Trigonal InSbI6 from first principles

InSbI6 was derived from BiSbI6 (R3; itself made from BiI3 by substitution) by replacing Bi by In.

The geometry is from PBE+D3(BJ) (VASP, 450 eV cutoff) under symmetry constraints. Single-point runs followed with the hybrid HSE06@PBE (GPAW). Values from the machine-learned potential PET-MAD-S 1.6+D3(BJ) follow a separate relaxation.

Computing times, on virtual CPUs of a shared server
Method | k-points | One run
PBE+D3(BJ) (VASP) | 5×5×5 | not given
r2SCAN+D3(BJ) (VASP) | 5×5×5 | not given
HSE06@PBE (GPAW) | 3×3×3 | 2 min on 4 CPUs
PET-MAD-S 1.6+D3(BJ) | n/a | under 1 s on 1 CPU
One run is the wall time to compute the 8-atom cell from scratch, at fixed geometry with those k-points, plus any analysis of its bands, orbitals and charges, which differs between methods.

Spin-orbit coupling is left out of the properties listed below, though the crystal holds I. The formation energy's elemental references include the I2 molecule. In PBE+D3(BJ), the conduction edge lies off the points of symmetry and was only roughly located, which at times puts the electron mass 10% or more off. In PBE+D3(BJ), the valence edge lies off the points of symmetry and was only roughly located, which at times puts the hole mass 10% or more off.

The crystal is trigonal (R3). Its primitive cell in extended XYZ format, in Å:
8
Lattice="3.6555 2.1105 6.817 -3.6555 2.1105 6.817 0 -4.221 6.817" pbc="T T T"
Sb 0 0 13.624
I -1.176 2.066 8.566
I -1.201 -2.051 8.566
I -2.494 0.044 11.89
I 1.285 2.138 11.89
I 1.209 -2.182 11.89
I 2.377 -0.014 8.566
In 0 0 6.813

Band gap (eV): PBE+D3(BJ) gives 1.39, HSE06@PBE gives 1.98
Formation energy (eV/atom): PBE+D3(BJ) gives −0.741, PET-MAD-S 1.6+D3(BJ) gives −0.784
Volume per atom (Å³): PBE+D3(BJ) gives 39.44, PET-MAD-S 1.6+D3(BJ) gives 39.82
Bulk modulus (GPa): PET-MAD-S 1.6+D3(BJ) gives 13
Harmonic-mean electron mass (m_e): PBE+D3(BJ) gives 0.893
Harmonic-mean hole mass (m_e): PBE+D3(BJ) gives 1.17

In PBE+D3(BJ) the gap is indirect; the valence edge is mainly I p; the conduction edge is mainly I p and In s.

At 0 K, PET-MAD-S 1.6+D3(BJ) finds no imaginary vibration in a supercell of 64 atoms.